Computed properties of Sc3Ta2 (P3m1)

Sc3Ta2 was built from Ti3Ta2 (P3m1; itself made from Ti by substitution) by replacing Ti by Sc.

VASP relaxed the cell in PBEsol, with PBE PAW potentials (Sc_sv, Ta_pv), a 450 eV cutoff, Gaussian smearing of 0.1 eV. A copy was also relaxed with the machine-learned potential PET-OMAD-S.

Computing times, on virtual CPUs of a shared server
Method | k-points | One run
PBEsol (VASP) | 13×13×2 | 1.7 min on 6 CPUs
PET-OMAD-S | n/a | under 1 s on 1 CPU
One run is the wall time to compute the 10-atom cell from scratch, at fixed geometry with those k-points, plus any analysis of its bands, orbitals and charges, which differs between methods.

A machine-learned potential finds that this structure, once disturbed, distorts and gains at least 27 meV per atom. The density of states is a broadened average over interpolated bands, and can be 20% or more from the value at the Fermi level itself.

The crystal is trigonal (P3m1). Its primitive cell in POSCAR format:
Sc3Ta2
1.0
3.0482 0 0
-1.5241 2.6398 0
0 0 25.3342
Sc Ta
6 4
Direct
0.6667 0.3333 0.1398
0.3333 0.6667 0.2487
0.6667 0.3333 0.3523
0.3333 0.6667 0.4614
0.6667 0.3333 0.75
0.6667 0.3333 0.9458
0.3333 0.6667 0.0445
0.6667 0.3333 0.5567
0.3333 0.6667 0.6522
0.3333 0.6667 0.8485

Formation energy (eV/atom): PBEsol gives 0.195, PET-OMAD-S gives 0.177
Volume per atom (Å³): PBEsol gives 20.39, PET-OMAD-S gives 20.32
Density of states at E_F (states/eV per atom): PBEsol gives 1.28

It has no band gap in PBEsol, and the states at the Fermi level are mainly Sc d and Ta d.

At 0 K, PET-OMAD-S finds a vibration that is very soft or unstable. In PBEsol it is unstable against its elements.